Relaxed structures: TiTa5Ge3

Biaxial strain was applied to TiTa5Ge3 in the (0001) plane. Positive strain is tensile. The atoms and the rest of the lattice relaxed, so that the only stress is the imposed one.

TiTa5Ge3 (R3), relaxed in r2SCAN:
{"group": "R3", "cell": {"a": 5.731, "c": 17.019}, "sites": [["Ge", "9b", 0.0005, 0.3318, 0.9998], ["Ta", "3a", 0, 0, 0.2268], ["Ta", "3a", 0, 0, 0.5609], ["Ta", "9b", 0.0009, 0.6668, 0.1056], ["Ti", "3a", 0, 0, 0.896]]}

TiTa5Ge3 (R3), relaxed in HISS:
{"group": "R3", "cell": {"a": 5.717, "c": 16.928}, "sites": [["Ge", "9b", 0.0004, 0.3304, 0.9997], ["Ta", "3a", 0, 0, 0.2278], ["Ta", "3a", 0, 0, 0.5618], ["Ta", "9b", 0.0004, 0.6656, 0.1047], ["Ti", "3a", 0, 0, 0.8974]]}

TiTa5Ge3 (R3), -0.8% biaxial strain in the (0001) plane, relaxed in r2SCAN:
{"group": "R3", "cell": {"a": 5.686, "c": 17.167}, "sites": [["Ge", "9b", 0.0007, 0.3319, 0.9998], ["Ta", "3a", 0, 0, 0.2263], ["Ta", "3a", 0, 0, 0.5605], ["Ta", "9b", 0.0002, 0.6674, 0.4393], ["Ti", "3a", 0, 0, 0.8956]]}

TiTa5Ge3 (R3), -0.8% biaxial strain in the (0001) plane, relaxed in PBEsol:
{"group": "R3", "cell": {"a": 5.589, "c": 17.388}, "sites": [["Ge", "9b", 0.0017, 0.3316, 0.9998], ["Ta", "3a", 0, 0, 0.225], ["Ta", "3a", 0, 0, 0.5597], ["Ta", "9b", 0.0016, 0.6677, 0.4406], ["Ti", "3a", 0, 0, 0.894]]}

TiTa5Ge3 (R3), -0.8% biaxial strain in the (0001) plane, relaxed in HSE06:
{"group": "R3", "cell": {"a": 5.661, "c": 17.255}, "sites": [["Ge", "9b", 0.0008, 0.3313, 0.9998], ["Ta", "3a", 0, 0, 0.226], ["Ta", "3a", 0, 0, 0.5604], ["Ta", "9b", 0.0001, 0.6656, 0.1062], ["Ti", "3a", 0, 0, 0.8957]]}

TiTa5Ge3 (R3), -0.8% biaxial strain in the (0001) plane, relaxed in HISS:
{"group": "R3", "cell": {"a": 5.671, "c": 17.084}, "sites": [["Ge", "9b", 0.0006, 0.3307, 0.9997], ["Ta", "3a", 0, 0, 0.2271], ["Ta", "3a", 0, 0, 0.5612], ["Ta", "9b", 0, 0.6653, 0.1053], ["Ti", "3a", 0, 0, 0.8969]]}

TiTa5Ge3 (R3), +0.8% biaxial strain in the (0001) plane, relaxed in r2SCAN:
{"group": "R3", "cell": {"a": 5.778, "c": 16.863}, "sites": [["Ge", "9b", 0.0002, 0.3316, 0.9998], ["Ta", "3a", 0, 0, 0.2275], ["Ta", "3a", 0, 0, 0.5614], ["Ta", "9b", 0.0013, 0.6671, 0.1051], ["Ti", "3a", 0, 0, 0.8965]]}

TiTa5Ge3 (R3), +0.8% biaxial strain in the (0001) plane, relaxed in PBEsol:
{"group": "R3", "cell": {"a": 5.679, "c": 17.049}, "sites": [["Ge", "9b", 0.0034, 0.3356, 0.6669], ["Ta", "3a", 0, 0, 0.4396], ["Ta", "3a", 0, 0, 0.7741], ["Ta", "9b", 0.0012, 0.6675, 0.2268], ["Ti", "3a", 0, 0, 0.1053]]}

TiTa5Ge3 (R3), +0.8% biaxial strain in the (0001) plane, relaxed in HSE06:
{"group": "R3", "cell": {"a": 5.753, "c": 16.954}, "sites": [["Ge", "9b", 0.0003, 0.3307, 0.9997], ["Ta", "3a", 0, 0, 0.2272], ["Ta", "3a", 0, 0, 0.5613], ["Ta", "9b", 0.0005, 0.668, 0.4385], ["Ti", "3a", 0, 0, 0.8965]]}

TiTa5Ge3 (R3), +0.8% biaxial strain in the (0001) plane, relaxed in HISS:
{"group": "R3", "cell": {"a": 5.762, "c": 16.781}, "sites": [["Ge", "9b", 0.0002, 0.3301, 0.9996], ["Ta", "3a", 0, 0, 0.2285], ["Ta", "3a", 0, 0, 0.5624], ["Ta", "9b", 0.0007, 0.6659, 0.1041], ["Ti", "3a", 0, 0, 0.8979]]}

TiTa5Ge3 (R3), +1.6% biaxial strain in the (0001) plane, relaxed in r2SCAN:
{"group": "R3", "cell": {"a": 5.824, "c": 16.716}, "sites": [["Ge", "9b", 0.0019, 0.3352, 0.6669], ["Ta", "3a", 0, 0, 0.4382], ["Ta", "3a", 0, 0, 0.772], ["Ta", "9b", 0.0008, 0.6658, 0.2287], ["Ti", "3a", 0, 0, 0.103]]}

TiTa5Ge3 (R3), +1.6% biaxial strain in the (0001) plane, relaxed in PBEsol:
{"group": "R3", "cell": {"a": 5.724, "c": 16.895}, "sites": [["Ge", "9b", 0.0008, 0.3309, 0.9998], ["Ta", "3a", 0, 0, 0.2265], ["Ta", "3a", 0, 0, 0.5607], ["Ta", "9b", 0.0004, 0.6679, 0.4395], ["Ti", "3a", 0, 0, 0.895]]}

TiTa5Ge3 (R3), +1.6% biaxial strain in the (0001) plane, relaxed in HSE06:
{"group": "R3", "cell": {"a": 5.798, "c": 16.798}, "sites": [["Ge", "9b", 0.0001, 0.3305, 0.9997], ["Ta", "3a", 0, 0, 0.2279], ["Ta", "3a", 0, 0, 0.5619], ["Ta", "9b", 0.0002, 0.6681, 0.438], ["Ti", "3a", 0, 0, 0.8971]]}

TiTa5Ge3 (R3), +1.6% biaxial strain in the (0001) plane, relaxed in HISS:
{"group": "R3", "cell": {"a": 5.808, "c": 16.648}, "sites": [["Ge", "9b", 0.0001, 0.3301, 0.0004], ["Ta", "3a", 0, 0, 0.4372], ["Ta", "3a", 0, 0, 0.7709], ["Ta", "9b", 0.0015, 0.667, 0.2297], ["Ti", "3a", 0, 0, 0.1017]]}

TiTa5Ge3 (R3), +1.6% biaxial strain in the (0001) plane, other dimensions held, relaxed in r2SCAN:
{"group": "R3", "cell": {"a": 5.824, "c": 17.015}, "sites": [["Ge", "9b", 0.0001, 0.3325, 0.0001], ["Ta", "3a", 0, 0, 0.4389], ["Ta", "3a", 0, 0, 0.7727], ["Ta", "9b", 0.0004, 0.6652, 0.2283], ["Ti", "3a", 0, 0, 0.1033]]}

TiTa5Ge3 (R3), +1.6% biaxial strain in the (0001) plane, other dimensions held, relaxed in PBEsol:
{"group": "R3", "cell": {"a": 5.724, "c": 17.206}, "sites": [["Ge", "9b", 0.0007, 0.3321, 0.9999], ["Ta", "3a", 0, 0, 0.2258], ["Ta", "3a", 0, 0, 0.56], ["Ta", "9b", 0.0009, 0.6668, 0.1066], ["Ti", "3a", 0, 0, 0.8949]]}

TiTa5Ge3 (R3), +1.6% biaxial strain in the (0001) plane, other dimensions held, relaxed in HSE06:
{"group": "R3", "cell": {"a": 5.798, "c": 17.107}, "sites": [["Ge", "9b", 0.0018, 0.3351, 0.6665], ["Ta", "3a", 0, 0, 0.227], ["Ta", "3a", 0, 0, 0.561], ["Ta", "9b", 0.0014, 0.6671, 0.1053], ["Ti", "3a", 0, 0, 0.8967]]}

TiTa5Ge3 (R3), +1.6% biaxial strain in the (0001) plane, other dimensions held, relaxed in HISS:
{"group": "R3", "cell": {"a": 5.808, "c": 16.932}, "sites": [["Ge", "9b", 0.0001, 0.3311, 0.0003], ["Ta", "3a", 0, 0, 0.4379], ["Ta", "3a", 0, 0, 0.7717], ["Ta", "9b", 0.0001, 0.6679, 0.5626], ["Ti", "3a", 0, 0, 0.1019]]}
